Relaxed structures: SrLaPSe

In SrLaPSe, a fraction x of the Se atoms was replaced by Te. Every composition used one cell of 12 atoms with 3 of these sites, and the atoms and the lattice relaxed.

SrLaPSe (R3m), relaxed in MS0 (VASP):
{"group": "R3m", "cell": {"a": 4.366, "c": 21.573}, "sites": [["La", "3a", 0, 0, 0.5107], ["P", "3a", 0, 0, 0.2476], ["Se", "3a", 0, 0, 0.7565], ["Sr", "3a", 0, 0, 0.0001]]}

Sr3La3P3TeSe2 (Cm), relaxed in PBEsol (our DFT code):
{"group": "Cm", "cell": {"a": 7.527, "b": 13.033, "c": 7.594, "beta": 109.3}, "sites": [["La", "2a", 0.3386, 0.5, 0.5372], ["La", "4b", 0.3487, 0.1703, 0.5348], ["P", "2a", 0.0791, 0.5, 0.7431], ["P", "4b", 0.0823, 0.165, 0.7434], ["Se", "4b", 0.0908, 0.3333, 0.2721], ["Sr", "2a", 0.3425, 0, 0.9961], ["Sr", "4b", 0.3268, 0.3278, 0.9971], ["Te", "2a", 0.0872, 0, 0.2629]]}

Sr3La3P3TeSe2 (Cm), relaxed in MS0 (VASP):
{"group": "Cm", "cell": {"a": 7.632, "b": 13.216, "c": 7.721, "beta": 109.24}, "sites": [["La", "2a", 0.3393, 0.5, 0.5392], ["La", "4b", 0.3493, 0.1704, 0.5362], ["P", "2a", 0.0791, 0.5, 0.7421], ["P", "4b", 0.0817, 0.1656, 0.7423], ["Se", "4b", 0.0908, 0.3333, 0.2721], ["Sr", "2a", 0.3416, 0, 0.9947], ["Sr", "4b", 0.3267, 0.328, 0.9964], ["Te", "2a", 0.0878, 0, 0.2642]]}

Sr3La3P3Te2Se (Cm), relaxed in PBEsol (our DFT code):
{"group": "Cm", "cell": {"a": 7.586, "b": 13.133, "c": 7.698, "beta": 109.17}, "sites": [["La", "2a", 0.1871, 0, 0.5386], ["La", "4b", 0.1772, 0.3369, 0.5419], ["P", "2a", 0.4167, 0.5, 0.7429], ["P", "4b", 0.4134, 0.1679, 0.7431], ["Se", "2a", 0.4254, 0, 0.2753], ["Sr", "2a", 0.1537, 0.5, 0.9931], ["Sr", "4b", 0.1685, 0.1617, 0.9912], ["Te", "4b", 0.4218, 0.3331, 0.2659]]}

SrLaPTe (R3m), relaxed in r2SCAN (our DFT code):
{"group": "R3m", "cell": {"a": 4.47, "c": 22.499}, "sites": [["La", "3a", 0, 0, 0.4845], ["P", "3a", 0, 0, 0.7522], ["Sr", "3a", 0, 0, 0.0045], ["Te", "3a", 0, 0, 0.2439]]}

SrLaPTe (R3m), relaxed in PBEsol (our DFT code):
{"group": "R3m", "cell": {"a": 4.406, "c": 22.16}, "sites": [["La", "3a", 0, 0, 0.5153], ["P", "3a", 0, 0, 0.2477], ["Sr", "3a", 0, 0, 0.9956], ["Te", "3a", 0, 0, 0.7563]]}
